Relaxed structures: HfTi5Si4

In HfTi5Si4, every Si atom was replaced by Ga, Ge or Sn. Each began in the structure of HfTi5Si4, and the atoms and the lattice relaxed within its symmetry.

HfTi5Si4 (P4/m), relaxed in mBEEF (VASP):
{"group": "P4/m", "cell": {"a": 6.742, "c": 3.389}, "sites": [["Hf", "1c", 0.5, 0.5, 0], ["Si", "4j", 0.1218, 0.3721, 0], ["Ti", "1a", 0, 0, 0], ["Ti", "4k", 0.1705, 0.6751, 0.5]]}

HfTi5Ga4 (P4/m), relaxed in PBEsol (Quantum ESPRESSO):
{"group": "P4/m", "cell": {"a": 7.098, "c": 3.243}, "sites": [["Ga", "4j", 0.1221, 0.373, 0], ["Hf", "1c", 0.5, 0.5, 0], ["Ti", "1a", 0, 0, 0], ["Ti", "4k", 0.1738, 0.6785, 0.5]]}

HfTi5Ga4 (P4/m), relaxed in mBEEF (VASP):
{"group": "P4/m", "cell": {"a": 7.142, "c": 3.272}, "sites": [["Ga", "4j", 0.1232, 0.3736, 0], ["Hf", "1c", 0.5, 0.5, 0], ["Ti", "1a", 0, 0, 0], ["Ti", "4k", 0.1742, 0.6778, 0.5]]}

HfTi5Ge4 (P4/m), relaxed in PBEsol (Quantum ESPRESSO):
{"group": "P4/m", "cell": {"a": 6.855, "c": 3.421}, "sites": [["Ge", "4j", 0.1275, 0.3642, 0], ["Hf", "1c", 0.5, 0.5, 0], ["Ti", "1a", 0, 0, 0], ["Ti", "4k", 0.168, 0.6704, 0.5]]}

HfTi5Ge4 (P4/m), relaxed in mBEEF (VASP):
{"group": "P4/m", "cell": {"a": 6.862, "c": 3.456}, "sites": [["Ge", "4j", 0.127, 0.3628, 0], ["Hf", "1c", 0.5, 0.5, 0], ["Ti", "1a", 0, 0, 0], ["Ti", "4k", 0.1685, 0.6688, 0.5]]}

HfTi5Sn4 (P4/m), relaxed in PBEsol (Quantum ESPRESSO):
{"group": "P4/m", "cell": {"a": 7.354, "c": 3.572}, "sites": [["Hf", "1c", 0.5, 0.5, 0], ["Sn", "4j", 0.1321, 0.3556, 0], ["Ti", "1a", 0, 0, 0], ["Ti", "4k", 0.1684, 0.6594, 0.5]]}

HfTi5Sn4 (P4/m), relaxed in mBEEF (VASP):
{"group": "P4/m", "cell": {"a": 7.348, "c": 3.614}, "sites": [["Hf", "1c", 0.5, 0.5, 0], ["Sn", "4j", 0.1347, 0.3572, 0], ["Ti", "1a", 0, 0, 0], ["Ti", "4k", 0.1643, 0.6619, 0.5]]}

HfTi5Ga4 (P4/m), held on the lattice of HfTi5Si4, relaxed in r2SCAN (VASP):
{"group": "P4/m", "cell": {"a": 6.779, "c": 3.397}, "sites": [["Ga", "4j", 0.1224, 0.3706, 0], ["Hf", "1c", 0.5, 0.5, 0], ["Ti", "1a", 0, 0, 0], ["Ti", "4k", 0.1729, 0.6771, 0.5]]}

HfTi5Ga4 (P4/m), held on the lattice of HfTi5Si4, relaxed in PBEsol (Quantum ESPRESSO):
{"group": "P4/m", "cell": {"a": 6.748, "c": 3.353}, "sites": [["Ga", "4j", 0.1219, 0.37, 0], ["Hf", "1c", 0.5, 0.5, 0], ["Ti", "1a", 0, 0, 0], ["Ti", "4k", 0.1734, 0.6771, 0.5]]}

HfTi5Ga4 (P4/m), held on the lattice of HfTi5Si4, relaxed in mBEEF (VASP):
{"group": "P4/m", "cell": {"a": 6.742, "c": 3.39}, "sites": [["Ga", "4j", 0.122, 0.3699, 0], ["Hf", "1c", 0.5, 0.5, 0], ["Ti", "1a", 0, 0, 0], ["Ti", "4k", 0.1735, 0.6764, 0.5]]}
